Relaxed structures: WReSe4

Biaxial strain was applied to a sheet of WReSe4 in its plane. Positive strain is tensile. Only the atoms relaxed in the strained cells.

A sheet of WReSe4, +1.2% biaxial strain in its plane, relaxed in r2SCAN (VASP):
6
Lattice="5.9522 0 0 0 3.343 0 0 0 16.7308" pbc="T T F"
Se 0.839 0 6.529
Se 3.809 1.671 7.006
W 0.199 1.671 8.303
Re 2.466 0 8.432
Se 4.751 0 9.736
Se 1.8 1.671 10.199

A sheet of WReSe4, +1.2% biaxial strain in its plane, relaxed in PBEsol (VASP):
6
Lattice="5.9501 0 0 0 3.2487 0 0 0 16.7308" pbc="T T F"
Se 0.877 0 6.523
Se 3.844 1.624 6.986
W 0.178 1.624 8.307
Re 2.482 0 8.428
Se 4.709 0 9.752
Se 1.77 1.624 10.208

A sheet of WReSe4, +2.4% biaxial strain in its plane, relaxed in r2SCAN (VASP):
6
Lattice="6.0228 0 0 0 3.3826 0 0 0 16.7308" pbc="T T F"
Se 0.841 0 6.544
Se 3.846 1.691 7.026
W 0.205 1.691 8.306
Re 2.493 0 8.429
Se 4.815 0 9.715
Se 1.829 1.691 10.184

A sheet of WReSe4, +2.4% biaxial strain in its plane, relaxed in PBEsol (VASP):
6
Lattice="6.0206 0 0 0 3.2872 0 0 0 16.7308" pbc="T T F"
Se 0.885 0 6.537
Se 3.885 1.644 7.008
W 0.183 1.644 8.306
Re 2.508 0 8.428
Se 4.768 0 9.731
Se 1.794 1.644 10.194

A sheet of WReSe4, +3.6% biaxial strain in its plane, relaxed in r2SCAN (VASP):
6
Lattice="6.0934 0 0 0 3.4223 0 0 0 16.7308" pbc="T T F"
Se 0.847 0 6.559
Se 3.884 1.711 7.043
W 0.21 1.711 8.308
Re 2.522 0 8.427
Se 4.876 0 9.698
Se 1.853 1.711 10.168

A sheet of WReSe4, +3.6% biaxial strain in its plane, relaxed in PBEsol (VASP):
6
Lattice="6.0912 0 0 0 3.3258 0 0 0 16.7308" pbc="T T F"
Se 0.892 0 6.55
Se 3.922 1.663 7.03
W 0.189 1.663 8.306
Re 2.535 0 8.429
Se 4.831 0 9.71
Se 1.819 1.663 10.179
